Relaxed structures: WO2

Biaxial strain was applied to WO2 in the (100) plane. Positive strain is tensile. The atoms and the rest of the lattice relaxed, so that the only stress is the imposed one.

WO2 (P42/mnm), relaxed in TM (VASP):
{"group": "P4_2/mnm", "cell": {"a": 5.0, "c": 2.685}, "sites": [["O", "4f", 0.2204, 0.7796, 0.5], ["W", "2a", 0, 0, 0]]}

WO2 (P42/mnm), -1% biaxial strain in the (100) plane, relaxed in r2SCAN (our DFT code):
{"group": "Pnnm", "cell": {"a": 4.917, "b": 5.02, "c": 2.646}, "sites": [["O", "4g", 0.2239, 0.7823, 0.5], ["W", "2a", 0, 0, 0]]}

WO2 (P42/mnm), -1% biaxial strain in the (100) plane, relaxed in TM (VASP):
{"group": "Pnnm", "cell": {"a": 4.95, "b": 5.056, "c": 2.658}, "sites": [["O", "4g", 0.2253, 0.7831, 0.5], ["W", "2a", 0, 0, 0]]}

WO2 (P42/mnm), -1% biaxial strain in the (100) plane, relaxed in WC (SIESTA):
{"group": "Pnnm", "cell": {"a": 4.915, "b": 5.021, "c": 2.655}, "sites": [["O", "4g", 0.2233, 0.7833, 0.5], ["W", "2a", 0, 0, 0]]}

WO2 (P42/mnm), -0.5% biaxial strain in the (100) plane, relaxed in r2SCAN (our DFT code):
{"group": "Pnnm", "cell": {"a": 4.942, "b": 4.993, "c": 2.659}, "sites": [["O", "4g", 0.2219, 0.7809, 0.5], ["W", "2a", 0, 0, 0]]}

WO2 (P42/mnm), -0.5% biaxial strain in the (100) plane, relaxed in TM (VASP):
{"group": "Pnnm", "cell": {"a": 4.975, "b": 5.028, "c": 2.671}, "sites": [["O", "4g", 0.2226, 0.7811, 0.5], ["W", "2a", 0, 0, 0]]}

WO2 (P42/mnm), -0.5% biaxial strain in the (100) plane, relaxed in WC (SIESTA):
{"group": "Pnnm", "cell": {"a": 4.939, "b": 4.993, "c": 2.668}, "sites": [["O", "4g", 0.2213, 0.7819, 0.5], ["W", "2a", 0, 0, 0]]}

WO2 (P42/mnm), +0.5% biaxial strain in the (100) plane, relaxed in r2SCAN (our DFT code):
{"group": "Pnnm", "cell": {"a": 4.939, "b": 4.991, "c": 2.686}, "sites": [["O", "4g", 0.2213, 0.7814, 0.5], ["W", "2a", 0, 0, 0]]}

WO2 (P42/mnm), +0.5% biaxial strain in the (100) plane, relaxed in TM (VASP):
{"group": "Pnnm", "cell": {"a": 4.971, "b": 5.025, "c": 2.698}, "sites": [["O", "4g", 0.222, 0.7816, 0.5], ["W", "2a", 0, 0, 0]]}

WO2 (P42/mnm), +0.5% biaxial strain in the (100) plane, relaxed in WC (SIESTA):
{"group": "Pnnm", "cell": {"a": 4.935, "b": 4.989, "c": 2.695}, "sites": [["O", "4g", 0.2206, 0.7826, 0.5], ["W", "2a", 0, 0, 0]]}

WO2 (P42/mnm), +1% biaxial strain in the (100) plane, relaxed in r2SCAN (our DFT code):
{"group": "Pnnm", "cell": {"a": 4.91, "b": 5.016, "c": 2.699}, "sites": [["O", "4g", 0.2224, 0.783, 0.5], ["W", "2a", 0, 0, 0]]}

WO2 (P42/mnm), +1% biaxial strain in the (100) plane, relaxed in TM (VASP):
{"group": "Pnnm", "cell": {"a": 4.941, "b": 5.05, "c": 2.711}, "sites": [["O", "4g", 0.2235, 0.7836, 0.5], ["W", "2a", 0, 0, 0]]}

WO2 (P42/mnm), +1% biaxial strain in the (100) plane, relaxed in WC (SIESTA):
{"group": "Pnnm", "cell": {"a": 4.905, "b": 5.014, "c": 2.709}, "sites": [["O", "4g", 0.2215, 0.784, 0.5], ["W", "2a", 0, 0, 0]]}

WO2 (P42/mnm), +1% biaxial strain in the (100) plane, other dimensions held, relaxed in r2SCAN (our DFT code):
{"group": "Pnnm", "cell": {"a": 4.966, "b": 5.016, "c": 2.699}, "sites": [["O", "4g", 0.2208, 0.7812, 0.5], ["W", "2a", 0, 0, 0]]}

WO2 (P42/mnm), +1% biaxial strain in the (100) plane, other dimensions held, relaxed in TM (VASP):
{"group": "Pnnm", "cell": {"a": 5.0, "b": 5.05, "c": 2.711}, "sites": [["O", "4g", 0.2212, 0.7812, 0.5], ["W", "2a", 0, 0, 0]]}

WO2 (P42/mnm), +1% biaxial strain in the (100) plane, other dimensions held, relaxed in WC (SIESTA):
{"group": "Pnnm", "cell": {"a": 4.964, "b": 5.014, "c": 2.709}, "sites": [["O", "4g", 0.2199, 0.7822, 0.5], ["W", "2a", 0, 0, 0]]}
